Trigonal Y2Bi2SbCl from first principles

This crystal was built from Y2Bi2PCl (P3m1; itself made from Bi2Se by substitution) by replacing P by Sb.

Method
r2SCAN+D3(BJ): meta-GGA DFT (our DFT code), gave the structure
PBE+D3(BJ): plane-wave DFT (our DFT code), relaxed for itself

Computing times, on virtual CPUs of a shared Intel Xeon (Granite Rapids) server
Method | k-points | One run
r2SCAN+D3(BJ) (our DFT code) | 9×9×1 | 3.5 min on 1 CPU
r2SCAN+D3(BJ) (VASP) | 9×9×1 | not given
PBE+D3(BJ) (our DFT code) | 9×9×1 | 95 s on 1 CPU
r2SCAN+rVV10 (our DFT code) | 9×9×1 | 78 s on 1 CPU
One run is the wall time to compute the 12-atom cell from scratch, at fixed geometry with those k-points, plus any analysis of its bands, orbitals and charges, which differs between methods.

A machine-learned potential finds that this structure, once disturbed, distorts and gains at least 100 meV per atom. The density of states is a broadened average over interpolated bands, and can be 20% or more from the value at the Fermi level itself.

Structure
The crystal is trigonal (P3m1). Its primitive cell in POSCAR format:
Y2Bi2SbCl
1.0
4.1855 0 0
-2.0927 3.6247 0
0 0 25.212
Sb Cl Y Bi
2 2 4 4
Direct
0.3333 0.6667 0.779
0 0 0.3673
0.6667 0.3333 0.2222
0 0 0.652
0.6667 0.3333 0.4516
0.6667 0.3333 0.7085
0.6667 0.3333 0.9615
0 0 0.8532
0.3333 0.6667 0.5282
0.3333 0.6667 0.2979
0.3333 0.6667 0.0527
0 0 0.1259

Properties
Formation energy (eV/atom): r2SCAN+D3(BJ) gives −0.695, PBE+D3(BJ) gives −0.589
Volume per atom (Å³): r2SCAN+D3(BJ) gives 31.87, PBE+D3(BJ) gives 31.09
Density of states within 0.4 eV of E_F (states/eV per atom): r2SCAN+D3(BJ) gives 0.67, PBE+D3(BJ) gives 0.70

It has no band gap in r2SCAN+D3(BJ), and the states at the Fermi level are mainly Y d and Bi p.